Crystal record: Mo3W3Sn2 (R-3)

Mo3W3Sn2 was modelled from Mo3Sn (Pm-3n) by making a 2 + 2 superlattice of Mo and V (111) planes, then replacing V by W.

How was it computed?
We optimised the atoms and lattice with plane-wave r2SCAN in our DFT code, keeping the symmetry. For comparison we relaxed it with the hybrid HSE06 (our DFT code) and PBEsol (our DFT code).

Computing times, on virtual CPUs of a shared AMD EPYC server
Method | k-points | One run
r2SCAN (our DFT code) | 7×7×7 | 98 s on 2 CPUs
r2SCAN (GPAW) | 7×7×7 | not given
PBEsol (our DFT code) | 7×7×7 | 1.9 min on 1 CPU
r2SCAN (our DFT code, second run) | 7×7×7 | 75 s on 2 CPUs
HSE12 (our DFT code) | 7×7×7 | 90 s on 16 CPUs
HSE06 (our DFT code) | 7×7×7 | 94 s on 16 CPUs
One run is the wall time to compute the 16-atom cell from scratch, at fixed geometry with those k-points, plus any analysis of its bands, orbitals and charges, which differs between methods.

HSE06 tends to make a metal's bands too wide and its moments too large, so a GGA is often nearer to measurement. The density of states is a broadened average over interpolated bands, and can be 20% or more from the value at the Fermi level itself.

Where are the atoms?
The crystal is trigonal (R-3). Its primitive cell in POSCAR format:
Mo3W3Sn2
1.0
7.2134 0 0
-3.6067 6.247 0
0 4.1647 5.8966
W Mo Sn
6 6 4
Direct
0.1232 0.9961 0.3767
0.8768 0.0039 0.6233
0.3728 0.2497 0.6233
0.6272 0.7503 0.3767
0.127 0.4999 0.6233
0.873 0.5001 0.3767
0.6267 0.0035 0.8732
0.3733 0.9965 0.1268
0.8767 0.2501 0.1268
0.1233 0.7499 0.8732
0.6232 0.4999 0.1268
0.3768 0.5001 0.8732
0 0 0
0.5 0 0.5
0.2517 0.5033 0.245
0.7483 0.4967 0.755

What does the calculation predict?
Formation energy (eV/atom): r2SCAN gives 0.216, HSE06 gives 0.225, PBEsol gives 0.162
Volume per atom (Å³): r2SCAN gives 16.61, HSE06 gives 16.41, PBEsol gives 16.36
Bulk modulus (GPa): PBEsol gives 247
Density of states within 0.4 eV of E_F (states/eV per atom): r2SCAN gives 0.52, HSE06 gives 0.44, PBEsol gives 0.55

It has no band gap in r2SCAN, and the states at the Fermi level are mainly Mo d and W d. It has none in HSE12 or HSE06 either.

What is known of its stability?
At 0 K, PBEsol finds no imaginary vibration at the zone centre. In r2SCAN it is unstable against its elements.